Mn2Ir2O7 (Fd-3m)

The starting structure is that of Ru2Cd2O7 (I41/amd), with Cd replaced by Mn, and Ru replaced by Ir.

VASP relaxed the atoms and the lattice in PBE+U, with PBE PAW potentials (O, Mn_pv, Ir), a 520 eV cutoff, Gaussian smearing of 0.05 eV, U = 3.9 eV on Mn d and 5×5×5 k-points along the computed cell's own vectors. r2SCAN was run once at that geometry, with no U, from the same starting spins. The spins are collinear and spin–orbit coupling is left out, so no moment has an orbital part. An atom's moment is the part within a sphere round it, so the atoms' moments needn't add up to the cell's. In a test, such moments on V to Ni lay typically 0.2 to 0.4 μB from measured ordered moments. In a test, a search of spin orders like the one below ended with antiparallel spins for three in four known antiferromagnets, and with parallel ones for seven in eight ferromagnets.

Computing times, on virtual CPUs of a shared Intel Xeon server
Method | k-points | Work | Runs | Total CPU time
PBE+U (VASP) | 5×5×5 | 1 cell of 22 atoms, relaxed | 5 | 4.1 h
r2SCAN (VASP) | 5×5×5 | 1 cell of 22 atoms, fixed geometry | 1 | 3 h
A total includes any relaxation, mostly from another method's geometry, and further runs for band edges, spin states, other properties or references, whose cells and meshes can differ.

In a metal, r2SCAN tends to overstate moments. The PBE+U formation energy is against the pure elements, each relaxed by the same method but with no U on Mn. It includes the fitted corrections of Wang et al. (2021) that the Materials Project uses: −0.687 eV for each O and −1.668 eV for each Mn. In a test on known compounds, such values lay typically 0.05 eV per atom from measured enthalpies, and over 0.18 in one case of ten. It doesn't show whether the crystal is stable against other compounds.

The crystal is cubic (Fd-3m). Its 22-atom cell in JSON:
{"lattice_angstrom": [[-3.5463, 3.5463, 5.0152], [3.5463, -3.5463, 5.0152], [3.5463, 3.5463, -5.0152]], "species": ["O", "O", "O", "O", "O", "O", "O", "O", "O", "O", "O", "O", "O", "O", "Mn", "Mn", "Mn", "Mn", "Ir", "Ir", "Ir", "Ir"], "fractional": [[0.4578, 0.9578, 0.5], [0.7078, 0.2922, 0.0], [0.2922, 0.7078, 0.0], [0.7078, 0.7078, 0.0], [0.7078, 0.7078, 0.4156], [0.2922, 0.2922, 0.5844], [0.0422, 0.5422, 0.0844], [0.0422, 0.9578, 0.5], [0.4578, 0.5422, 0.5], [0.4578, 0.9578, 0.9156], [0.2922, 0.2922, 0.0], [0.0422, 0.5422, 0.5], [0.0, 0.0, 0.0], [0.75, 0.25, 0.5], [0.875, 0.125, 0.75], [0.875, 0.125, 0.25], [0.375, 0.125, 0.25], [0.875, 0.625, 0.75], [0.375, 0.625, 0.75], [0.375, 0.625, 0.25], [0.875, 0.625, 0.25], [0.375, 0.125, 0.75]]}

Spin moments in μB, in the same order of atoms:
PBE+U: −0.03 −0.03 −0.03 −0.03 −0.03 −0.03 −0.03 −0.03 −0.03 −0.03 −0.03 −0.03 −0.15 −0.15 4.54 4.54 4.54 4.54 −0.13 −0.13 −0.13 −0.13
r2SCAN: −0.15 −0.15 −0.15 −0.15 −0.15 −0.15 −0.15 −0.15 −0.15 −0.15 −0.15 −0.15 −0.12 −0.12 4.36 4.36 4.36 4.36 −0.95 −0.95 −0.95 −0.95

Property | Method and value
Net spin moment of the 22-atom cell | PBE+U gives 17.64 μB, r2SCAN gives 12.01 μB
Formation energy | PBE+U gives −1.530 eV/atom
Volume | PBE+U gives 11.47 Å³ per atom

In PBE+U the state given has parallel spins, and no gap or one of under 0.1 eV. Its spins started with sizes of 5 μB on Mn and 1 μB on Ir. The crystal was first relaxed from a start with parallel spins, and two other patterns of signs were then tried at that geometry. The first state is the one given. The nearest other had antiparallel spins that don't cancel, with a net moment of 8.67 μB for this cell, and lay 24 meV per atom of Mn above it. An order that wasn't tried may lie lower. The relaxation kept the symmetry of the atoms and their starting spins. Any distortions of under 0.02 Å were then averaged out. The crystal started in the space group I41/amd and ended in Fd-3m. r2SCAN reached another spin state than PBE+U did.